Relaxed structures: WO3

The amount of Ta in WO3 was varied, by putting it in place of one W atom in cells of 32 and 16 atoms. In each cell the atoms and the lattice relaxed.

Ta substituting for W in WO3 (P4/nmm), 12.5% Ta, relaxed in PBE (VASP):
{"group": "I4mm", "cell": {"a": 10.814, "c": 7.906}, "sites": [["O", "2a", 0, 0, 0.0082], ["O", "2a", 0, 0, 0.5192], ["O", "4b", 0, 0.5, 0.4987], ["O", "8c", 0.1253, 0.1253, 0.759], ["O", "8c", 0.1284, 0.1284, 0.2557], ["O", "8c", 0.2492, 0.2492, 0.5006], ["O", "16e", 0.1238, 0.3747, 0.7496], ["Ta", "2a", 0, 0, 0.2864], ["W", "2a", 0, 0, 0.7816], ["W", "4b", 0, 0.5, 0.2236], ["W", "8c", 0.2497, 0.2497, 0.2256]]}

Ta substituting for W in WO3 (P4/nmm), 25% Ta, relaxed in PBE (VASP):
{"group": "I4mm", "cell": {"a": 7.674, "c": 7.911}, "sites": [["O", "2a", 0, 0, 0.5003], ["O", "2a", 0, 0, 0.9873], ["O", "4b", 0, 0.5, 0.0046], ["O", "8d", 0, 0.2501, 0.7499], ["O", "8d", 0, 0.2557, 0.249], ["Ta", "2a", 0, 0, 0.2213], ["W", "2a", 0, 0, 0.7275], ["W", "4b", 0, 0.5, 0.2794]]}
